Monoclinic CsAsF4 from first principles

The starting structure is a calculated one from the Alexandria database (agm005768361).

Method
We optimised the atoms and lattice with plane-wave r2SCAN in VASP, keeping the symmetry. We then ran RPA@r2SCAN (VASP) on the result. For comparison we relaxed it with the hybrid HSE06 (VASP) and PBEsol (GPAW).

Computing times, on virtual CPUs of a shared Intel Xeon server
Method | k-points | One run
r2SCAN (VASP) | 6×6×4 | not given
r2SCAN (GPAW) | 6×6×4 | 3 min on 2 CPUs
PBEsol (GPAW) | 6×6×4 | 1.8 min on 2 CPUs
SCAN (VASP) | 6×6×4 | not given
SCAN+rVV10 (VASP) | 6×6×4 | not given
HSE06 (VASP) | 4×4×3 | not given
DD-r2SCANH (VASP) | 4×4×3 | not given
RPA@r2SCAN (VASP) | n/a | not given
One run is the wall time to compute the 6-atom cell from scratch, at fixed geometry with those k-points, plus any analysis of its bands, orbitals and charges, which differs between methods. One run of DD-r2SCANH (VASP) leaves out the run for its permittivity. Semilocal runs correct the energies, forces and stresses of HSE06 (VASP) for a coarse k-mesh, and a single run's time leaves them out. The RPA's time for a cell covers about twenty starts of its program, on the primitive cell and several k-meshes, which count as one run.

The RPA's numerical error is about 5 meV per atom in a crystal with a clear gap and 15 in one without, or at times three times that, so it doesn't resolve smaller differences. The HSE06 k-mesh is coarse, which can put its gap about 0.05 eV off.

Structure
The crystal is monoclinic (C2). Its primitive cell in POSCAR format:
CsAsF4
1.0
4.1374 -2.4646 -0.6191
4.1374 2.4646 -0.6191
-1.9354 0 6.4812
F As Cs
4 1 1
Direct
0.5818 0.6174 0.8123
0.3826 0.4182 0.1877
0.4389 0.8765 0.5079
0.1235 0.5611 0.4921
0.525 0.475 0.5
0.9893 0.0107 0

As has 4 F at 1.77 to 1.93 Å.

Stability
At 0 K, the machine-learned potential PET-MAD-S 1.6 finds no imaginary vibration in a supercell of 48 atoms.

Properties
Property | r2SCAN | HSE06 | PBEsol | RPA@r2SCAN
Band gap (eV) | 5.18 | 6.23 | 4.65 | n/a
Formation energy (eV/atom) | −2.589 | −2.497 | −2.409 | −2.540
Volume per atom (Å³) | 21.05 | 22.28 | 21.12 | n/a
Harmonic-mean electron mass (m_e) | 1.389 | 1.299 | 1.508 | n/a

In r2SCAN the gap is indirect; the valence edge is mainly F p; the conduction edge is mainly As p and F p. The hybrid DD-r2SCANH in the program VASP disagrees on the band gap, giving 8.91 eV. Local-orbital LDA in the program SIESTA disagrees on the volume per atom, giving 18.82 Å³.